Relaxed structures: Au3In2

In Au3In2, every In atom was replaced by Mg, Ag, Cd or Bi. Each began in the structure of Au3In2, and the atoms and the lattice relaxed within its symmetry.

Au3In2 (P-3m1), unstable to distortion according to a learned potential, relaxed in PBEsol (VASP):
{"group": "P-3m1", "cell": {"a": 4.591, "c": 5.662}, "sites": [["Au", "1a", 0, 0, 0], ["Au", "2d", "1/3", "2/3", 0.1855], ["In", "2d", "1/3", "2/3", 0.6737]]}

Au3Bi2 (P-3m1), unstable to distortion according to a learned potential, relaxed in PBEsol (VASP):
{"group": "P-3m1", "cell": {"a": 4.597, "c": 6.45}, "sites": [["Au", "1a", 0, 0, 0], ["Au", "2d", "1/3", "2/3", 0.1581], ["Bi", "2d", "1/3", "2/3", 0.675]]}

Au3Ag2 (P-3m1), held on the lattice of Au3In2, relaxed in PBEsol (VASP):
{"group": "P-3m1", "cell": {"a": 4.591, "c": 5.662}, "sites": [["Ag", "2d", "1/3", "2/3", 0.6481], ["Au", "1a", 0, 0, 0], ["Au", "2d", "1/3", "2/3", 0.154]]}
